Relaxed structures: AuIn2

Hydrostatic pressure was applied to AuIn2. The atoms and the lattice relaxed at each pressure.

AuIn2 (Fm-3m), relaxed in optB88-vdW (SIESTA):
{"group": "Fm-3m", "cell": {"a": 6.712}, "sites": [["Au", "4a", 0, 0, 0], ["In", "8c", 0.25, 0.25, 0.25]]}

AuIn2 (Fm-3m), at 1 GPa, relaxed in PBEsol (Quantum ESPRESSO):
{"group": "Fm-3m", "cell": {"a": 6.496}, "sites": [["Au", "4a", 0, 0, 0], ["In", "8c", 0.25, 0.25, 0.25]]}

AuIn2 (Fm-3m), at 1 GPa, relaxed in optB88-vdW (SIESTA):
{"group": "Fm-3m", "cell": {"a": 6.67}, "sites": [["Au", "4a", 0, 0, 0], ["In", "8c", 0.25, 0.25, 0.25]]}

AuIn2 (Fm-3m), at 2 GPa, relaxed in PBEsol (Quantum ESPRESSO):
{"group": "Fm-3m", "cell": {"a": 6.47}, "sites": [["Au", "4a", 0, 0, 0], ["In", "8c", 0.25, 0.25, 0.25]]}

AuIn2 (Fm-3m), at 2 GPa, relaxed in optB88-vdW (SIESTA):
{"group": "Fm-3m", "cell": {"a": 6.632}, "sites": [["Au", "4a", 0, 0, 0], ["In", "8c", 0.25, 0.25, 0.25]]}

AuIn2 (Fm-3m), at 3 GPa, relaxed in PBEsol (Quantum ESPRESSO):
{"group": "Fm-3m", "cell": {"a": 6.445}, "sites": [["Au", "4a", 0, 0, 0], ["In", "8c", 0.25, 0.25, 0.25]]}

AuIn2 (Fm-3m), at 3 GPa, relaxed in optB88-vdW (SIESTA):
{"group": "Fm-3m", "cell": {"a": 6.599}, "sites": [["Au", "4a", 0, 0, 0], ["In", "8c", 0.25, 0.25, 0.25]]}

AuIn2 (Fm-3m), at 4 GPa, relaxed in PBEsol (Quantum ESPRESSO):
{"group": "Fm-3m", "cell": {"a": 6.422}, "sites": [["Au", "4a", 0, 0, 0], ["In", "8c", 0.25, 0.25, 0.25]]}

AuIn2 (Fm-3m), at 4 GPa, relaxed in PBE (VASP):
{"group": "Fm-3m", "cell": {"a": 6.544}, "sites": [["Au", "4a", 0, 0, 0], ["In", "8c", 0.25, 0.25, 0.25]]}

AuIn2 (Fm-3m), at 4 GPa, relaxed in optB88-vdW (SIESTA):
{"group": "Fm-3m", "cell": {"a": 6.567}, "sites": [["Au", "4a", 0, 0, 0], ["In", "8c", 0.25, 0.25, 0.25]]}
